Relaxed structures: WPtAg

In WPtAg, every Ag atom was replaced by Cd, Au or Hg. Each began in the structure of WPtAg, and the atoms and the lattice relaxed within its symmetry.

WPtAg (P4/nmm), relaxed in PBEsol (our DFT code):
{"group": "P4/nmm", "origin": 2, "cell": {"a": 2.776, "c": 12.205}, "sites": [["Ag", "2c", 0.25, 0.25, 0.5862], ["Pt", "2c", 0.25, 0.25, 0.2395], ["W", "2c", 0.25, 0.25, 0.9122]]}

WPtAg (P4/nmm), relaxed in vdW-DF3-opt1 (Quantum ESPRESSO):
{"group": "P4/nmm", "origin": 2, "cell": {"a": 2.786, "c": 12.263}, "sites": [["Ag", "2c", 0.25, 0.25, 0.5864], ["Pt", "2c", 0.25, 0.25, 0.2391], ["W", "2c", 0.25, 0.25, 0.9126]]}

WPtAg (P4/nmm), relaxed in HISS (our DFT code):
{"group": "P4/nmm", "origin": 2, "cell": {"a": 2.775, "c": 12.384}, "sites": [["Ag", "2c", 0.25, 0.25, 0.5886], ["Pt", "2c", 0.25, 0.25, 0.2362], ["W", "2c", 0.25, 0.25, 0.9129]]}

WPtCd (P4/nmm), relaxed in vdW-DF3-opt1 (Quantum ESPRESSO):
{"group": "P4/nmm", "origin": 2, "cell": {"a": 2.796, "c": 12.84}, "sites": [["Cd", "2c", 0.25, 0.25, 0.5992], ["Pt", "2c", 0.25, 0.25, 0.2303], ["W", "2c", 0.25, 0.25, 0.9157]]}

WPtCd (P4/nmm), relaxed in HSE06 (our DFT code):
{"group": "P4/nmm", "origin": 2, "cell": {"a": 2.794, "c": 12.952}, "sites": [["Cd", "2c", 0.25, 0.25, 0.6023], ["Pt", "2c", 0.25, 0.25, 0.2284], ["W", "2c", 0.25, 0.25, 0.9161]]}

WPtCd (P4/nmm), relaxed in HISS (our DFT code):
{"group": "P4/nmm", "origin": 2, "cell": {"a": 2.783, "c": 12.92}, "sites": [["Cd", "2c", 0.25, 0.25, 0.6022], ["Pt", "2c", 0.25, 0.25, 0.229], ["W", "2c", 0.25, 0.25, 0.916]]}

WPtAu (P4/nmm), relaxed in PBEsol (our DFT code):
{"group": "P4/nmm", "origin": 2, "cell": {"a": 2.779, "c": 12.327}, "sites": [["Au", "2c", 0.25, 0.25, 0.5882], ["Pt", "2c", 0.25, 0.25, 0.2368], ["W", "2c", 0.25, 0.25, 0.913]]}

WPtAu (P4/nmm), relaxed in vdW-DF3-opt1 (Quantum ESPRESSO):
{"group": "P4/nmm", "origin": 2, "cell": {"a": 2.788, "c": 12.393}, "sites": [["Au", "2c", 0.25, 0.25, 0.5887], ["Pt", "2c", 0.25, 0.25, 0.2362], ["W", "2c", 0.25, 0.25, 0.9134]]}

WPtAu (P4/nmm), relaxed in HSE06 (our DFT code):
{"group": "P4/nmm", "origin": 2, "cell": {"a": 2.788, "c": 12.422}, "sites": [["Au", "2c", 0.25, 0.25, 0.5891], ["Pt", "2c", 0.25, 0.25, 0.235], ["W", "2c", 0.25, 0.25, 0.913]]}

WPtAu (P4/nmm), relaxed in HISS (our DFT code):
{"group": "P4/nmm", "origin": 2, "cell": {"a": 2.779, "c": 12.405}, "sites": [["Au", "2c", 0.25, 0.25, 0.5891], ["Pt", "2c", 0.25, 0.25, 0.235], ["W", "2c", 0.25, 0.25, 0.913]]}

WPtHg (P4/nmm), unstable to distortion according to a learned potential, relaxed in vdW-DF3-opt1 (Quantum ESPRESSO):
{"group": "P4/nmm", "origin": 2, "cell": {"a": 2.807, "c": 13.239}, "sites": [["Hg", "2c", 0.25, 0.25, 0.604], ["Pt", "2c", 0.25, 0.25, 0.2215], ["W", "2c", 0.25, 0.25, 0.9183]]}

WPtHg (P4/nmm), unstable to distortion according to a learned potential, relaxed in r2SCAN (our DFT code):
{"group": "P4/nmm", "origin": 2, "cell": {"a": 2.807, "c": 13.416}, "sites": [["Hg", "2c", 0.25, 0.25, 0.6067], ["Pt", "2c", 0.25, 0.25, 0.2191], ["W", "2c", 0.25, 0.25, 0.9189]]}

WPtHg (P4/nmm), unstable to distortion according to a learned potential, relaxed in HSE06 (our DFT code):
{"group": "P4/nmm", "origin": 2, "cell": {"a": 2.801, "c": 13.285}, "sites": [["Hg", "2c", 0.25, 0.25, 0.606], ["Pt", "2c", 0.25, 0.25, 0.221], ["W", "2c", 0.25, 0.25, 0.9181]]}

WPtHg (P4/nmm), unstable to distortion according to a learned potential, relaxed in HISS (our DFT code):
{"group": "P4/nmm", "origin": 2, "cell": {"a": 2.789, "c": 13.24}, "sites": [["Hg", "2c", 0.25, 0.25, 0.6057], ["Pt", "2c", 0.25, 0.25, 0.2218], ["W", "2c", 0.25, 0.25, 0.918]]}

WPtHg (P4/nmm), held on the lattice of WPtAg, relaxed in PBEsol (our DFT code):
{"group": "P4/nmm", "origin": 2, "cell": {"a": 2.776, "c": 12.205}, "sites": [["Hg", "2c", 0.25, 0.25, 0.5945], ["Pt", "2c", 0.25, 0.25, 0.2331], ["W", "2c", 0.25, 0.25, 0.9145]]}

WPtHg (P4/nmm), held on the lattice of WPtAg, relaxed in vdW-DF3-opt1 (Quantum ESPRESSO):
{"group": "P4/nmm", "origin": 2, "cell": {"a": 2.786, "c": 12.263}, "sites": [["Hg", "2c", 0.25, 0.25, 0.595], ["Pt", "2c", 0.25, 0.25, 0.2323], ["W", "2c", 0.25, 0.25, 0.9149]]}

WPtHg (P4/nmm), held on the lattice of WPtAg, relaxed in r2SCAN (our DFT code):
{"group": "P4/nmm", "origin": 2, "cell": {"a": 2.788, "c": 12.353}, "sites": [["Hg", "2c", 0.25, 0.25, 0.5956], ["Pt", "2c", 0.25, 0.25, 0.2318], ["W", "2c", 0.25, 0.25, 0.9146]]}

WPtHg (P4/nmm), held on the lattice of WPtAg, relaxed in HSE06 (our DFT code):
{"group": "P4/nmm", "origin": 2, "cell": {"a": 2.785, "c": 12.377}, "sites": [["Hg", "2c", 0.25, 0.25, 0.596], ["Pt", "2c", 0.25, 0.25, 0.2317], ["W", "2c", 0.25, 0.25, 0.9144]]}

WPtHg (P4/nmm), held on the lattice of WPtAg, relaxed in HISS (our DFT code):
{"group": "P4/nmm", "origin": 2, "cell": {"a": 2.775, "c": 12.383}, "sites": [["Hg", "2c", 0.25, 0.25, 0.596], ["Pt", "2c", 0.25, 0.25, 0.2319], ["W", "2c", 0.25, 0.25, 0.9144]]}
